Relaxed structures: Sb

One point defect at a time was put into pure Sb: Sb vacancy; O interstitial. The perfect cell has 32 atoms. Its lattice was held, and the atoms relaxed.

A neutral O interstitial in Sb (R-3m), 32-atom cell, relaxed in PBE (VASP):
33
Lattice="8.7544 5.0544 3.8309 8.7544 -5.0544 -3.8309 0 10.1087 -3.8309" pbc="T T T"
Sb 8.728 -2.577 -4.573
Sb 10.945 1.255 -4.576
Sb 13.155 5.091 -4.573
Sb 6.566 8.822 -4.582
Sb 10.958 8.798 -4.606
Sb 15.312 8.842 -4.602
Sb 2.152 8.857 -4.584
Sb 6.638 1.161 -4.539
O 5.673 4.299 -4.525
Sb 8.873 5.032 -4.539
Sb 8.788 -0.076 -3.031
Sb 6.806 3.645 -2.973
Sb 11.019 3.788 -3.031
Sb 4.339 7.647 -3.013
Sb 8.777 7.574 -3.036
Sb 13.15 7.597 -3.032
Sb 12.715 10.342 -0.868
Sb 4.374 2.542 -0.802
Sb 8.739 2.529 -0.774
Sb 13.174 2.526 -0.775
Sb 6.545 6.302 -0.802
Sb 10.957 6.319 -0.751
Sb 8.719 10.123 -0.753
Sb 6.55 1.259 0.746
Sb 10.903 1.279 0.663
Sb 8.744 5.059 0.746
Sb 15.31 1.229 0.799
Sb 2.197 1.266 0.77
Sb 4.376 5.048 0.765
Sb 13.143 5.027 0.794
Sb 6.562 8.826 0.77
Sb 10.861 8.835 0.818
Sb 8.72 12.649 0.791
